RbTlCu4Cl4I2 (Pm)

This crystal was modelled from CsCu2Cl2I (P21/m) by making a 1 + 1 superlattice of Cs and Rb (010) planes, then replacing Cs by Tl.

Method
We optimised the atoms and lattice with plane-wave HSE06 in VASP, keeping the symmetry. For comparison we relaxed it with r2SCAN (VASP) and the machine-learned potential PET-MAD-S 1.6.

Computing times, on virtual CPUs of a shared Intel Xeon server
Method | k-points | One run
HSE06 (VASP) | 3×2×2 | not given
r2SCAN (VASP) | 5×4×3 | not given
SCAN (GPAW) | 5×4×3 | 3.9 min on 8 CPUs
DSH (VASP) | 3×2×2 | not given
PET-MAD-S 1.6 | n/a | under 1 s on 1 CPU
One run is the wall time to compute the 12-atom cell from scratch, at fixed geometry with those k-points, plus any analysis of its bands, orbitals and charges, which differs between methods. One run of DSH (VASP) leaves out the run for its permittivity. Semilocal runs correct the energies, forces and stresses of HSE06 (VASP) for a coarse k-mesh, and a single run's time leaves them out.

Spin-orbit coupling is left out of the properties listed below, though the crystal holds I and Tl. The formation energy's elemental references include the I2 molecule. The HSE06 k-mesh is coarse, which can put its gap about 0.05 eV off.

Structure
The crystal is monoclinic, Pm (No. 6), with a = 7.515 Å, b = 5.478 Å, c = 8.839 Å, β = 111.1°. Its sites are Cl 1b (0.891, 1/2, 0.279), 1a (0.111, 0, 0.713), 1b (0.384, 1/2, 0.620), 1a (0.607, 0, 0.377); Cu 2c (0.619, 0.249, 0.162), 2c (0.384, 0.251, 0.840); I 1b (0.293, 1/2, 0.062), 1a (0.707, 0, 0.937); Rb 1b (0.825, 1/2, 0.625); Tl 1a (0.176, 0, 0.384).

Properties
Property | HSE06 | r2SCAN | PET-MAD-S 1.6
Band gap (eV) | 3.61 | 2.61 | n/a
Formation energy (eV/atom) | −0.893 | −0.894 | −0.904
Volume per atom (Å³) | 28.30 | 26.27 | 26.62
Bulk modulus (GPa) | n/a | n/a | 18
Harmonic-mean electron mass (m_e) | 0.658 | 0.635 | n/a

In HSE06 the gap is indirect; the valence edge is mainly Cu d and I p. The hybrid DSH in the program VASP disagrees on the band gap, giving 5.08 eV.

Stability
At 0 K, PET-MAD-S 1.6 finds no imaginary vibration in a supercell of 24 atoms.